Relaxed structures: Sc2SeTe2

A uniaxial stress strained a sheet of Sc2SeTe2 in its plane, at right angles to a shortest lattice vector. Positive strain is tensile. The atoms and the rest of the lattice relaxed, so that the only stress is the imposed one.

A sheet of Sc2SeTe2, -2.4% uniaxial strain in its plane, at right angles to a shortest lattice vector, relaxed in PBEsol (VASP):
5
Lattice="3.3859 -2.0155 0 0 4.031 0 0 0 20.2414" pbc="T T F"
Te 2.225 0 6.747
Sc 1.123 2.015 8.346
Te 0.003 0 10.266
Sc 2.262 0 12.218
Se 1.159 2.015 13.458

A sheet of Sc2SeTe2, -1.2% uniaxial strain in its plane, at right angles to a shortest lattice vector, relaxed in PBEsol (VASP):
5
Lattice="3.4275 -2.0089 0 0 4.0178 0 0 0 20.2414" pbc="T T F"
Te 2.27 0 6.762
Sc 1.14 2.009 8.352
Te 0.002 0 10.266
Sc 2.287 0 12.213
Se 1.157 2.009 13.442

A sheet of Sc2SeTe2, +1.2% uniaxial strain in its plane, at right angles to a shortest lattice vector, relaxed in PBEsol (VASP):
5
Lattice="3.5108 -1.9975 0 0 3.9951 0 0 0 20.2414" pbc="T T F"
Te 2.354 0 6.793
Sc 1.172 1.998 8.363
Te 3.509 1.998 10.266
Sc 2.339 0 12.203
Se 1.158 1.998 13.409

A sheet of Sc2SeTe2, +2.4% uniaxial strain in its plane, at right angles to a shortest lattice vector, relaxed in PBEsol (VASP):
5
Lattice="3.5524 -1.9926 0 0 3.9852 0 0 0 20.2414" pbc="T T F"
Te 2.394 0 6.81
Sc 1.187 1.993 8.368
Te 3.548 1.993 10.266
Sc 2.367 0 12.199
Se 1.161 1.993 13.392

A sheet of Sc2SeTe2, +2.4% uniaxial strain in its plane, at right angles to a shortest lattice vector, other dimensions held, relaxed in PBEsol (VASP):
5
Lattice="3.5524 -2.0029 0 0 4.0058 0 0 0 20.2414" pbc="T T F"
Te 2.389 0 6.818
Sc 1.186 2.003 8.371
Te 3.549 2.003 10.266
Sc 2.367 0 12.196
Se 1.165 2.003 13.383
